Relaxed structures: FePt2Ni

A uniaxial stress strained FePt2Ni along [001]. Positive strain is tensile. Indices refer to the conventional cell of the ordered crystal (Pmmm). On the tetragonal axes of the simpler crystal in which Fe and Ni aren't told apart, [001] is of the type <100>. The atoms and the rest of the lattice relaxed, so that the only stress is the imposed one.

FePt2Ni (Pmmm), -2.4% uniaxial strain along [001], spin-polarized, relaxed in PBEsol (VASP):
{"group": "Pmmm", "cell": {"a": 2.678, "b": 3.688, "c": 5.255}, "sites": [["Fe", "1c", 0, 0, 0.5], ["Ni", "1a", 0, 0, 0], ["Pt", "2t", 0.5, 0.5, 0.2481]]}

FePt2Ni (Pmmm), -1.2% uniaxial strain along [001], spin-polarized, relaxed in PBEsol (VASP):
{"group": "Pmmm", "cell": {"a": 2.677, "b": 3.664, "c": 5.32}, "sites": [["Fe", "1c", 0, 0, 0.5], ["Ni", "1a", 0, 0, 0], ["Pt", "2t", 0.5, 0.5, 0.2481]]}

FePt2Ni (Pmmm), +1.2% uniaxial strain along [001], spin-polarized, relaxed in PBEsol (VASP):
{"group": "Pmmm", "cell": {"a": 2.676, "b": 3.613, "c": 5.449}, "sites": [["Fe", "1c", 0, 0, 0.5], ["Ni", "1a", 0, 0, 0], ["Pt", "2t", 0.5, 0.5, 0.248]]}

FePt2Ni (Pmmm), +2.4% uniaxial strain along [001], spin-polarized, relaxed in PBEsol (VASP):
{"group": "Pmmm", "cell": {"a": 2.676, "b": 3.585, "c": 5.514}, "sites": [["Fe", "1c", 0, 0, 0.5], ["Ni", "1a", 0, 0, 0], ["Pt", "2t", 0.5, 0.5, 0.248]]}

FePt2Ni (Pmmm), +2.4% uniaxial strain along [001], other dimensions held, spin-polarized, relaxed in PBEsol (VASP):
{"group": "Pmmm", "cell": {"a": 2.676, "b": 3.639, "c": 5.514}, "sites": [["Fe", "1c", 0, 0, 0.5], ["Ni", "1a", 0, 0, 0], ["Pt", "2t", 0.5, 0.5, 0.248]]}
